Computed properties of In5SbTe9 (P31m)

In5SbTe9 was derived from Sb2Te3 (P-3m1) by replacing 83.3% of the Sb by In in an ordered pattern.

Structure relaxed by r2SCAN+D3(BJ) in the program VASP. Relaxed separately: rev-vdW-DF2 (VASP).

Computing times, on virtual CPUs of a shared Intel Xeon server
Method | k-points | One run
r2SCAN+D3(BJ) (VASP) | 5×5×3 | not given
r2SCAN+D3(BJ) (GPAW) | 5×5×3 | 8.7 min on 8 CPUs
rev-vdW-DF2 (VASP) | 5×5×3 | not given
mBEEF (VASP) | 5×5×3 | not given
HSE06+D3(BJ) (VASP) | 3×3×2 | not given
HSE12s (VASP) | 3×3×2 | not given
One run is the wall time to compute the 15-atom cell from scratch, at fixed geometry with those k-points, plus any analysis of its bands, orbitals and charges, which differs between methods.

The density of states is a broadened average over interpolated bands, and can be 20% or more from the value at the Fermi level itself.

Property | r2SCAN+D3(BJ) | rev-vdW-DF2
Formation energy (eV/atom) | −0.340 | −0.215
Volume per atom (Å³) | 32.14 | 31.81
Density of states within 0.4 eV of E_F (states/eV per atom) | 0.22 | 0.42

It has no band gap in r2SCAN+D3(BJ), and the states at the Fermi level are mainly Te p.

The crystal is trigonal, P31m (No. 157), with a = 7.354 Å, c = 10.293 Å. Its sites are In 3c (0, 0.6575, 0.8060), 2b (1/3, 2/3, 0.1879); Sb 1a (0, 0, 0.1914); Te 3c (0, 0.3532, 0.9995), 3c (0, 0.6721, 0.3433), 2b (1/3, 2/3, 0.6559), 1a (0, 0, 0.6745).